Relaxed structures: YGa2AlN4

In YGa2AlN4, every Ga atom was replaced by Sc or In. Each began in the structure of YGa2AlN4, and the atoms and the lattice relaxed within its symmetry.

YSc2AlN4 (Pm), held on the lattice of YGa2AlN4, relaxed in PBEsol (VASP):
{"group": "Pm", "cell": {"a": 5.198, "b": 3.304, "c": 5.853, "beta": 90.99}, "sites": [["Al", "1a", 0.0064, 0, 0.9967], ["N", "1a", 0.1121, 0, 0.6994], ["N", "1a", 0.6496, 0, 0.0078], ["N", "1b", 0.1133, 0.5, 0.1291], ["N", "1b", 0.5728, 0.5, 0.4992], ["Sc", "1a", 0.5037, 0, 0.6853], ["Sc", "1b", 0.5091, 0.5, 0.1581], ["Y", "1b", 0.0059, 0.5, 0.491]]}
